Relaxed structures: CaLa

The outermost plane of Ca on both faces of a (110) film of CaLa was replaced by Li, Sr or Ba. The film has 16 atoms in its cell. They relaxed, at the in-plane lattice that an earlier step gave it.

A (110) film of CaLa, about 10 Å thick ({100} on the underlying cubic axes), relaxed in PBEsol (VASP):
16
Lattice="10.8341 0 0 0 5.2536 0 0 0 20.8701" pbc="T T F"
Ca 1.524 1.313 6.398
Ca 9.31 3.94 6.398
La 6.559 1.313 6.763
La 4.275 3.94 6.763
Ca 9.456 1.313 9.061
Ca 1.378 3.94 9.061
La 4.17 1.313 9.208
La 6.664 3.94 9.208
La 6.664 1.313 11.662
La 4.17 3.94 11.662
Ca 1.378 1.313 11.809
Ca 9.456 3.94 11.809
La 4.275 1.313 14.107
La 6.559 3.94 14.107
Ca 9.31 1.313 14.472
Ca 1.524 3.94 14.472

A (110) film of CaLa, about 10 Å thick ({100} on the underlying cubic axes), with Li for the outermost Ca, relaxed in PBEsol (VASP):
16
Lattice="10.8341 0 0 0 5.2536 0 0 0 21.0922" pbc="T T F"
Li 1.577 1.313 6.858
La 6.615 1.313 6.908
La 4.219 3.94 6.908
Li 9.258 3.94 6.858
Ca 9.478 1.313 9.164
Ca 1.356 3.94 9.164
La 4.144 1.313 9.343
La 6.69 3.94 9.343
La 6.69 1.313 11.749
La 4.144 3.94 11.749
Ca 1.356 1.313 11.928
Ca 9.478 3.94 11.928
La 4.219 1.313 14.185
Li 9.258 1.313 14.234
Li 1.577 3.94 14.234
La 6.615 3.94 14.185

A (110) film of CaLa, about 10 Å thick ({100} on the underlying cubic axes), with Sr for the outermost Ca, relaxed in PBEsol (VASP):
16
Lattice="10.8341 0 0 0 5.2536 0 0 0 21.0922" pbc="T T F"
Sr 1.695 1.313 6.159
Sr 9.139 3.94 6.159
La 6.333 1.313 6.853
La 4.501 3.94 6.853
Ca 9.458 1.313 9.106
Ca 1.376 3.94 9.106
La 4.16 1.313 9.362
La 6.674 3.94 9.362
La 6.674 1.313 11.731
La 4.16 3.94 11.731
Ca 1.376 1.313 11.986
Ca 9.458 3.94 11.986
La 4.501 1.313 14.24
La 6.333 3.94 14.24
Sr 9.139 1.313 14.933
Sr 1.695 3.94 14.933

A (110) film of CaLa, about 10 Å thick ({100} on the underlying cubic axes), with Ba for the outermost Ca, relaxed in PBEsol (VASP):
16
Lattice="10.8341 0 0 0 5.2536 0 0 0 21.0922" pbc="T T F"
Ba 1.782 1.313 5.885
Ba 9.052 3.94 5.885
La 6.53 1.313 7.027
La 4.304 3.94 7.027
Ca 9.489 1.313 9.093
Ca 1.345 3.94 9.093
La 4.169 1.313 9.362
La 6.665 3.94 9.362
La 6.665 1.313 11.731
La 4.169 3.94 11.731
Ca 1.345 1.313 12
Ca 9.489 3.94 12
La 4.304 1.313 14.065
La 6.53 3.94 14.065
Ba 9.052 1.313 15.207
Ba 1.782 3.94 15.207
